Relaxed structures: Sn3TeS2Se3

In Sn3TeS2Se3, every Te atom was replaced by Ti, Nb or W. Each began in the structure of Sn3TeS2Se3, and the atoms and the lattice relaxed within its symmetry.

Sn3TeS2Se3 (P3m1), relaxed in r2SCAN+rVV10 (our DFT code):
{"group": "P3m1", "cell": {"a": 3.807, "c": 18.767}, "sites": [["S", "1a", 0, 0, 0.2594], ["S", "1c", "2/3", "1/3", 0.4104], ["Se", "1a", 0, 0, 0.5709], ["Se", "1c", "2/3", "1/3", 0.0996], ["Se", "1c", "2/3", "1/3", 0.7399], ["Sn", "1b", "1/3", "2/3", 0.0154], ["Sn", "1b", "1/3", "2/3", 0.3349], ["Sn", "1b", "1/3", "2/3", 0.655], ["Te", "1a", 0, 0, 0.9145]]}

Sn3TeS2Se3 (P3m1), relaxed in optB88-vdW (VASP):
{"group": "P3m1", "cell": {"a": 3.859, "c": 18.545}, "sites": [["S", "1a", 0, 0, 0.2575], ["S", "1c", "2/3", "1/3", 0.4129], ["Se", "1a", 0, 0, 0.5672], ["Se", "1c", "2/3", "1/3", 0.1035], ["Se", "1c", "2/3", "1/3", 0.7416], ["Sn", "1b", "1/3", "2/3", 0.0168], ["Sn", "1b", "1/3", "2/3", 0.3353], ["Sn", "1b", "1/3", "2/3", 0.6538], ["Te", "1a", 0, 0, 0.9115]]}

Sn3TiS2Se3 (P3m1), relaxed in rVV10 (our DFT code):
{"group": "P3m1", "cell": {"a": 3.787, "c": 18.691}, "sites": [["S", "1a", 0, 0, 0.2476], ["S", "1c", "2/3", "1/3", 0.4062], ["Se", "1a", 0, 0, 0.5614], ["Se", "1c", "2/3", "1/3", 0.0976], ["Se", "1c", "2/3", "1/3", 0.8187], ["Sn", "1b", "1/3", "2/3", 0.0085], ["Sn", "1b", "1/3", "2/3", 0.3271], ["Sn", "1b", "1/3", "2/3", 0.6484], ["Ti", "1a", 0, 0, 0.8844]]}

Sn3TiS2Se3 (P3m1), relaxed in optB88-vdW (VASP):
{"group": "P3m1", "cell": {"a": 3.748, "c": 18.847}, "sites": [["S", "1a", 0, 0, 0.2483], ["S", "1c", "2/3", "1/3", 0.4051], ["Se", "1a", 0, 0, 0.5635], ["Se", "1c", "2/3", "1/3", 0.095], ["Se", "1c", "2/3", "1/3", 0.8196], ["Sn", "1b", "1/3", "2/3", 0.0067], ["Sn", "1b", "1/3", "2/3", 0.3268], ["Sn", "1b", "1/3", "2/3", 0.6501], ["Ti", "1a", 0, 0, 0.885]]}

Sn3NbS2Se3 (P3m1), relaxed in rVV10 (our DFT code):
{"group": "P3m1", "cell": {"a": 3.719, "c": 19.002}, "sites": [["Nb", "1a", 0, 0, 0.8866], ["S", "1a", 0, 0, 0.2498], ["S", "1c", "2/3", "1/3", 0.4081], ["Se", "1a", 0, 0, 0.5629], ["Se", "1c", "2/3", "1/3", 0.0976], ["Se", "1c", "2/3", "1/3", 0.8088], ["Sn", "1b", "1/3", "2/3", 0.0076], ["Sn", "1b", "1/3", "2/3", 0.3288], ["Sn", "1b", "1/3", "2/3", 0.6498]]}

Sn3NbS2Se3 (P3m1), relaxed in optB88-vdW (VASP):
{"group": "P3m1", "cell": {"a": 3.684, "c": 19.087}, "sites": [["Nb", "1a", 0, 0, 0.8865], ["S", "1a", 0, 0, 0.2504], ["S", "1c", "2/3", "1/3", 0.4075], ["Se", "1a", 0, 0, 0.5653], ["Se", "1c", "2/3", "1/3", 0.0952], ["Se", "1c", "2/3", "1/3", 0.8088], ["Sn", "1b", "1/3", "2/3", 0.0057], ["Sn", "1b", "1/3", "2/3", 0.3288], ["Sn", "1b", "1/3", "2/3", 0.6519]]}

Sn3WS2Se3 (P3m1), unstable to distortion according to a learned potential, relaxed in rVV10 (our DFT code):
{"group": "P3m1", "cell": {"a": 3.685, "c": 19.02}, "sites": [["S", "1a", 0, 0, 0.2483], ["S", "1c", "2/3", "1/3", 0.4074], ["Se", "1a", 0, 0, 0.5633], ["Se", "1c", "2/3", "1/3", 0.0946], ["Se", "1c", "2/3", "1/3", 0.8147], ["Sn", "1b", "1/3", "2/3", 0.0042], ["Sn", "1b", "1/3", "2/3", 0.3276], ["Sn", "1b", "1/3", "2/3", 0.6507], ["W", "1a", 0, 0, 0.8891]]}

Sn3WS2Se3 (P3m1), unstable to distortion according to a learned potential, relaxed in optB88-vdW (VASP):
{"group": "P3m1", "cell": {"a": 3.649, "c": 19.12}, "sites": [["S", "1a", 0, 0, 0.2487], ["S", "1c", "2/3", "1/3", 0.4066], ["Se", "1a", 0, 0, 0.5654], ["Se", "1c", "2/3", "1/3", 0.0921], ["Se", "1c", "2/3", "1/3", 0.8155], ["Sn", "1b", "1/3", "2/3", 0.0025], ["Sn", "1b", "1/3", "2/3", 0.3274], ["Sn", "1b", "1/3", "2/3", 0.6525], ["W", "1a", 0, 0, 0.8892]]}
